Relaxed structures: Ti4InC2Sb

One point defect at a time was put into Ti4InC2Sb: Ti vacancy (site 2 of 2); Ti-on-Sb antisite. The perfect cell has 32 atoms. Its lattice was held, and the atoms relaxed.

Ti4InC2Sb (P-6m2), relaxed in PBE (GPAW):
{"group": "P-6m2", "cell": {"a": 3.187, "c": 13.749}, "sites": [["C", "2i", "2/3", "1/3", 0.2442], ["In", "1b", 0, 0, 0.5], ["Sb", "1c", "1/3", "2/3", 0], ["Ti", "2g", 0, 0, 0.1629], ["Ti", "2h", "1/3", "2/3", 0.3236]]}

A neutral Ti vacancy (site 2 of 2) in Ti4InC2Sb (P-6m2), 32-atom cell, relaxed in PBE (GPAW):
{"group": "P3m1", "cell": {"a": 6.373, "c": 13.749}, "sites": [["C", "1c", "2/3", "1/3", 0.2483], ["C", "1c", "2/3", "1/3", 0.7565], ["C", "3d", 0.1667, 0.3335, 0.7556], ["C", "3d", 0.1738, 0.3477, 0.2411], ["In", "1b", "1/3", "2/3", 0.4997], ["In", "3d", 0.3322, 0.1661, 0.4975], ["Sb", "1a", 0, 0, 0.0005], ["Sb", "3d", 0.5013, 0.0026, 0.0011], ["Ti", "1a", 0, 0, 0.6765], ["Ti", "1b", "1/3", "2/3", 0.1574], ["Ti", "1b", "1/3", "2/3", 0.8367], ["Ti", "3d", 0.0061, 0.503, 0.3233], ["Ti", "3d", 0.3234, 0.1617, 0.1686], ["Ti", "3d", 0.3332, 0.1666, 0.8368], ["Ti", "3d", 0.5002, 0.0004, 0.6762]]}

A neutral Ti-on-Sb antisite in Ti4InC2Sb (P-6m2), 32-atom cell, relaxed in PBE (GPAW):
{"group": "P-6m2", "cell": {"a": 6.373, "c": 13.749}, "sites": [["C", "2i", "2/3", "1/3", 0.2466], ["C", "6n", 0.1677, 0.3353, 0.248], ["In", "1d", "1/3", "2/3", 0.5], ["In", "3k", 0.333, 0.1665, 0.5], ["Sb", "3j", 0.5003, 0.0005, 0], ["Ti", "1a", 0, 0, 0], ["Ti", "2g", 0, 0, 0.3273], ["Ti", "2h", "1/3", "2/3", 0.1666], ["Ti", "6n", 0.3278, 0.1639, 0.1663], ["Ti", "6n", 0.5005, 0.001, 0.3264]]}
